Crystal record: HfTa2V3N6 (P-6m2)

This crystal was built from HfTa2Nb3N6 (P-6m2; itself made from NbN by substitution) by replacing Nb by V.

We optimised the atoms and lattice with plane-wave r2SCAN in our DFT code, keeping the symmetry. For comparison we relaxed it with the hybrid HSE06 (our DFT code).

Computing times, on virtual CPUs of a shared AMD EPYC server
Method | k-points | One run
r2SCAN (our DFT code) | 12×12×2 | 66 s on 1 CPU
r2SCAN+SOC (our DFT code) | 12×12×2 | 2.8 min on 2 CPUs
OFR2 (VASP) | 12×12×2 | not given
HSE06 (our DFT code) | 11×11×2 | 48 s on 4 CPUs
HISS (our DFT code) | 11×11×2 | 53 s on 4 CPUs
One run is the wall time to compute the 12-atom cell from scratch, at fixed geometry with those k-points, plus any analysis of its bands, orbitals and charges, which differs between methods.

The resistivity is only the part that phonons cause in a perfect, ordered crystal, by the Boltzmann equation with harmonic phonons and no thermal expansion. In tests, half of 74 compounds measured 1.1 to 2 times r2SCAN's value, or 1.2 to 2.1 times PBEsol's, in part from their defects. A quarter measured more, carbides often several times as much, and a few about a third less than was computed. Spin-orbit coupling is left out, and can matter with Hf or Ta: in tests with Ta, W, Re, Ir and Pt, leaving it out put the resistivity 4 to 36% low. The mean over directions is the inverse of the mean conductivity, and is near a polycrystal's value. HSE06 tends to make a metal's bands too wide and its moments too large, so a GGA is often nearer to measurement.

data_HfTa2V3N6
_symmetry_space_group_name_H-M 'P-6m2'
_symmetry_Int_Tables_number 187
_cell_length_a 2.901
_cell_length_b 2.901
_cell_length_c 16.065
_cell_angle_alpha 90
_cell_angle_beta 90
_cell_angle_gamma 120
loop_
_atom_site_label
_atom_site_fract_x
_atom_site_fract_y
_atom_site_fract_z
N1 0 0 0.2369
N2 0 0 0.4087
N3 0 0 0.0789
V1 0.6667 0.3333 0.1568
V2 0.3333 0.6667 0
Hf1 0.6667 0.3333 0.5
Ta1 0.3333 0.6667 0.324

Formation energy (eV/atom): r2SCAN gives −1.264, HSE06 gives −1.179
Volume per atom (Å³): r2SCAN gives 9.76, HSE06 gives 9.61
Resistivity from phonons at 300 K (mean over directions), in μΩ cm: r2SCAN gives 35.9

It has no band gap in r2SCAN, and the states at the Fermi level are mainly V d. It has none in HSE06 or HISS either.

At 0 K, r2SCAN finds no imaginary vibration in a supercell of 600 atoms.